Relaxed structures: YNiGe3

Films of YNiGe3 with (100) faces were cut to different thicknesses. Each has the bulk's composition, and bare surfaces. The in-plane lattice was held at the bulk's, and all atoms relaxed.

YNiGe3 (Cmmm), relaxed in r2SCAN:
{"group": "Cmmm", "cell": {"a": 4.064, "b": 21.5, "c": 4.091}, "sites": [["Ge", "4i", 0, 0.4428, 0], ["Ge", "4j", 0, 0.0572, 0.5], ["Ge", "4j", 0, 0.284, 0.5], ["Ni", "4j", 0, 0.3901, 0.5], ["Y", "4i", 0, 0.1683, 0]]}

The (100) surface of YNiGe3 (Cmmm), 4.0 Å film, relaxed in r2SCAN:
20
Lattice="21.5021 0 0 0 4.0911 0 0 0 15.0199" pbc="T T F"
Ge 4.86 2.046 6.368
Ge 16.642 2.046 6.368
Ni 2.52 2.046 6.508
Ni 18.982 2.046 6.508
Ge 1.234 0 6.574
Ge 20.268 0 6.574
Ge 9.49 2.046 6.557
Ge 12.012 2.046 6.557
Y 7.069 0 6.78
Y 14.433 0 6.78
Y 3.682 0 8.24
Y 17.82 0 8.24
Ge 9.517 0 8.446
Ge 11.985 0 8.446
Ge 1.261 2.046 8.463
Ni 8.231 2.046 8.512
Ni 13.271 2.046 8.512
Ge 20.241 2.046 8.463
Ge 5.891 2.046 8.652
Ge 15.611 2.046 8.652

The (100) surface of YNiGe3 (Cmmm), 4.0 Å film, relaxed in PBEsol:
20
Lattice="21.452 0 0 0 4.046 0 0 0 15.0199" pbc="T T F"
Ge 4.863 2.023 6.359
Ge 16.589 2.023 6.359
Ni 2.531 2.023 6.507
Ni 18.921 2.023 6.507
Ge 1.234 0 6.572
Ge 20.218 0 6.572
Ge 9.462 2.023 6.553
Ge 11.99 2.023 6.553
Y 7.056 0 6.807
Y 14.396 0 6.807
Y 3.67 0 8.212
Y 17.782 0 8.212
Ge 9.492 0 8.448
Ge 11.96 0 8.448
Ge 1.264 2.023 8.467
Ni 8.195 2.023 8.513
Ni 13.257 2.023 8.513
Ge 20.188 2.023 8.467
Ge 5.863 2.023 8.661
Ge 15.589 2.023 8.661

The (100) surface of YNiGe3 (Cmmm), 6.1 Å film, relaxed in r2SCAN:
30
Lattice="21.5021 0 0 0 4.0911 0 0 0 17.0397" pbc="T T F"
Ge 4.849 2.046 6.341
Ge 16.653 2.046 6.341
Ge 9.512 2.046 6.423
Ge 11.99 2.046 6.423
Ge 1.351 0 6.466
Ge 20.151 0 6.466
Y 7.164 0 6.554
Y 14.338 0 6.554
Ni 2.512 2.046 6.659
Ni 18.99 2.046 6.659
Y 3.755 0 8.52
Ge 9.541 0 8.52
Ge 11.961 0 8.52
Y 17.747 0 8.52
Ge 1.205 2.046 8.52
Ge 6.061 2.046 8.52
Ni 8.369 2.046 8.52
Ni 13.133 2.046 8.52
Ge 15.441 2.046 8.52
Ge 20.297 2.046 8.52
Ni 2.512 2.046 10.381
Ni 18.99 2.046 10.381
Y 7.164 0 10.486
Y 14.338 0 10.486
Ge 1.351 0 10.574
Ge 20.151 0 10.574
Ge 9.512 2.046 10.617
Ge 11.99 2.046 10.617
Ge 4.849 2.046 10.699
Ge 16.653 2.046 10.699

The (100) surface of YNiGe3 (Cmmm), 6.1 Å film, relaxed in PBEsol:
30
Lattice="21.452 0 0 0 4.046 0 0 0 17.0397" pbc="T T F"
Ge 4.842 2.023 6.33
Ge 16.61 2.023 6.33
Ge 9.48 2.023 6.435
Ge 11.972 2.023 6.435
Ge 1.343 0 6.483
Ge 20.109 0 6.483
Y 7.14 0 6.585
Y 14.312 0 6.585
Ni 2.527 2.023 6.67
Ni 18.925 2.023 6.67
Y 3.739 0 8.52
Ge 9.517 0 8.52
Ge 11.935 0 8.52
Y 17.713 0 8.52
Ge 1.203 2.023 8.52
Ge 6.029 2.023 8.52
Ni 8.329 2.023 8.52
Ni 13.123 2.023 8.52
Ge 15.423 2.023 8.52
Ge 20.249 2.023 8.52
Ni 2.527 2.023 10.37
Ni 18.925 2.023 10.37
Y 7.14 0 10.455
Y 14.312 0 10.455
Ge 1.343 0 10.556
Ge 20.109 0 10.556
Ge 9.48 2.023 10.604
Ge 11.972 2.023 10.604
Ge 4.842 2.023 10.71
Ge 16.61 2.023 10.71

The (100) surface of YNiGe3 (Cmmm), 8.1 Å film, relaxed in r2SCAN:
40
Lattice="21.5021 0 0 0 4.0911 0 0 0 19.0596" pbc="T T F"
Ge 4.853 2.046 6.334
Ge 16.649 2.046 6.334
Ge 1.291 0 6.411
Ge 20.211 0 6.411
Ge 9.469 2.046 6.462
Ge 12.033 2.046 6.462
Y 7.128 0 6.587
Y 14.374 0 6.587
Ni 2.499 2.046 6.583
Ni 19.003 2.046 6.583
Y 3.67 0 8.415
Ge 9.524 0 8.355
Ge 11.978 0 8.355
Y 17.832 0 8.415
Ge 1.207 2.046 8.436
Ge 20.295 2.046 8.436
Ge 6.075 2.046 8.5
Ge 15.427 2.046 8.5
Ni 8.372 2.046 8.651
Ni 13.13 2.046 8.651
Ni 2.379 2.046 10.409
Ni 19.123 2.046 10.409
Y 7.081 0 10.644
Y 14.421 0 10.644
Ge 4.676 2.046 10.559
Ge 9.544 2.046 10.624
Ge 11.958 2.046 10.624
Ge 16.826 2.046 10.559
Ge 1.227 0 10.704
Ge 20.275 0 10.704
Y 3.623 0 12.473
Y 17.879 0 12.473
Ni 8.252 2.046 12.477
Ni 13.25 2.046 12.477
Ge 9.46 0 12.649
Ge 12.042 0 12.649
Ge 1.282 2.046 12.598
Ge 20.22 2.046 12.598
Ge 5.898 2.046 12.726
Ge 15.604 2.046 12.726

The (100) surface of YNiGe3 (Cmmm), 8.1 Å film, relaxed in PBEsol:
40
Lattice="21.452 0 0 0 4.046 0 0 0 19.0596" pbc="T T F"
Ge 4.847 2.023 6.325
Ge 16.605 2.023 6.325
Ge 1.293 0 6.453
Ge 20.159 0 6.453
Ge 9.445 2.023 6.473
Ge 12.007 2.023 6.473
Y 7.119 0 6.622
Y 14.333 0 6.622
Ni 2.516 2.023 6.607
Ni 18.936 2.023 6.607
Y 3.666 0 8.429
Ge 9.5 0 8.383
Ge 11.952 0 8.383
Y 17.786 0 8.429
Ge 1.207 2.023 8.458
Ge 6.049 2.023 8.498
Ge 15.403 2.023 8.498
Ge 20.245 2.023 8.458
Ni 8.331 2.023 8.644
Ni 13.121 2.023 8.644
Ni 2.395 2.023 10.415
Ni 19.057 2.023 10.415
Y 7.06 0 10.63
Y 14.392 0 10.63
Ge 4.677 2.023 10.562
Ge 9.519 2.023 10.601
Ge 11.933 2.023 10.601
Ge 16.775 2.023 10.562
Ge 1.226 0 10.676
Ge 20.226 0 10.676
Y 3.607 0 12.437
Y 17.845 0 12.437
Ni 8.21 2.023 12.453
Ni 13.242 2.023 12.453
Ge 9.433 0 12.607
Ge 12.019 0 12.607
Ge 1.281 2.023 12.587
Ge 20.171 2.023 12.587
Ge 5.879 2.023 12.735
Ge 15.573 2.023 12.735
